Relaxed structures: AuGaAl

In AuGaAl, every Ga atom was replaced by Zn or In. Each began in the structure of AuGaAl, and the atoms and the lattice relaxed within its symmetry.

AuZnAl (F-43m), relaxed in PBE (VASP):
{"group": "F-43m", "cell": {"a": 6.078}, "sites": [["Al", "4c", 0.25, 0.25, 0.25], ["Au", "4a", 0, 0, 0], ["Zn", "4d", 0.25, 0.25, 0.75]]}
